Hexagonal Hf9V4Si from first principles

The starting structure is that of Hf9W4P (P63/mmc), with W replaced by V, and P replaced by Si.

Method
VASP relaxed the atoms and the lattice in PBE, with PBE PAW potentials (Si, V_pv, Hf_pv), a 520 eV cutoff, Gaussian smearing of 0.1 eV and 4×4×3 k-points along the computed cell's own vectors. The spins are collinear and spin–orbit coupling is left out, so no moment has an orbital part. An atom's moment is the part within a sphere round it, so the atoms' moments needn't add up to the cell's.

Computing times, on virtual CPUs of a shared server
Method | k-points | Work | Runs | Total CPU time
PBE (VASP) | 4×4×3 | 1 cell of 28 atoms, relaxed | 4 | 5.5 h
A total includes any relaxation, mostly from another method's geometry, and further runs for band edges, spin states, other properties or references, whose cells and meshes can differ.

The PBE formation energy is against the pure elements, each relaxed by the same method, and has no fitted corrections. In a test on known compounds, such values lay typically 0.05 eV per atom from measured enthalpies, and over 0.18 in one case of ten. It doesn't show whether the crystal is stable against other compounds.

Structure
The crystal is hexagonal, P63/mmc (No. 194), with a = 8.491 Å, c = 8.677 Å. These and the sites are of the conventional cell, and the computed one has 28 atoms.

Element | Site | Position | Spin moment in PBE (μB)
Si | 2c | 1/3, 2/3, 1/4 | 0.00
V | 6h | 0.2147, 0.1074, 1/4 | 0.00
V | 2a | 0, 0, 0 | 0.00
Hf | 12k | 0.1969, 0.3938, 0.0458 | 0.00
Hf | 6h | 0.5379, 0.0757, 1/4 | 0.00

Results
Property | Method and value
Net spin moment of the 28-atom cell | PBE gives 0.00 μB
Formation energy | PBE gives −0.103 eV/atom
Volume | PBE gives 19.35 Å³ per atom

In PBE the state given has no atom with a moment of 0.1 μB or more, and no gap or one of under 0.1 eV. Its spins started with sizes of 2.5 μB on V. The crystal was first relaxed from a start with parallel spins, and two other patterns of signs were then tried at that geometry. Both ended with much the same moments as the first. An order that wasn't tried may lie lower. The relaxation kept the symmetry of the atoms and their starting spins. Any distortions of under 0.02 Å were then averaged out.